Computed properties of La4BiTe3 (Cmmm)

This crystal was modelled from La4AsTe3 (Cmmm) by replacing As by Bi.

How was it computed?
We optimised the atoms and lattice with plane-wave r2SCAN in our DFT code, keeping the symmetry. For comparison we relaxed it with the hybrid HSE06 (our DFT code), PBEsol (our DFT code) and the machine-learned potential PET-MAD-S 1.6.

Computing times, on virtual CPUs of a shared AMD EPYC server
Method | k-points | One run
r2SCAN (our DFT code) | 5×5×9 | 97 s on 1 CPU
r2SCAN (VASP) | 5×5×9 | not given
PBEsol (our DFT code) | 5×5×9 | 71 s on 1 CPU
MN15-L (VASP) | 5×5×9 | not given
r2SCAN+SOC (our DFT code) | 5×5×9 | 4.8 min on 4 CPUs
HSE12s (our DFT code) | 4×4×7 | 3 min on 6 CPUs
HSE06 (our DFT code) | 4×4×7 | 2.8 min on 6 CPUs
PET-MAD-S 1.6 | n/a | under 1 s on 1 CPU
One run is the wall time to compute the 8-atom cell from scratch, at fixed geometry with those k-points, plus any analysis of its bands, orbitals and charges, which differs between methods.

HSE06 tends to make a metal's bands too wide and its moments too large, so a GGA is often nearer to measurement. The density of states is a broadened average over interpolated bands, and can be 20% or more from the value at the Fermi level itself.

Where are the atoms?
The crystal is orthorhombic (Cmmm). Its primitive cell in POSCAR format:
La4BiTe3
1.0
4.6189 -6.5371 0
4.6189 6.5371 0
0 0 4.6259
Bi Te La
1 3 4
Direct
0.5 0.5 0.5
0 0 0.5
0 0.5 0
0.5 0 0
0.2501 0.2501 0
0.7499 0.7499 0
0.7501 0.2499 0.5
0.2499 0.7501 0.5

What does the calculation predict?
Formation energy (eV/atom): r2SCAN gives −1.721, HSE06 gives −1.702, PBEsol gives −1.480, PET-MAD-S 1.6 gives −1.727
Volume per atom (Å³): r2SCAN gives 34.92, HSE06 gives 34.33, PBEsol gives 33.29, PET-MAD-S 1.6 gives 34.44
Bulk modulus (GPa): PET-MAD-S 1.6 gives 53
Density of states at E_F (states/eV per atom): r2SCAN gives 0.57, HSE06 gives 0.46, PBEsol gives 0.58
Highest phonon at Γ (cm⁻¹): HSE06 gives 148, PET-MAD-S 1.6 gives 132

It has no band gap in r2SCAN. It has none in HSE12s or HSE06 either.

What is known of its stability?
At 0 K, HSE06 finds no imaginary vibration at the zone centre, though PET-MAD-S 1.6 finds it unstable, with imaginary vibration at the zone centre (down to 43i cm⁻¹).